Relaxed structures: Si3C2Ge

In Si3C2Ge, every Si atom was replaced by Sn or Pb. Each began in the structure of Si3C2Ge, and the atoms and the lattice relaxed within its symmetry.

Sn3C2Ge (Imm2), relaxed in PBEsol (GPAW):
{"group": "Imm2", "cell": {"a": 3.753, "b": 11.426, "c": 5.413}, "sites": [["C", "4d", 0, 0.3277, 0.9993], ["Ge", "2a", 0, 0, 0.9934], ["Sn", "2b", 0, 0.5, 0.8136], ["Sn", "4d", 0, 0.1872, 0.7222]]}
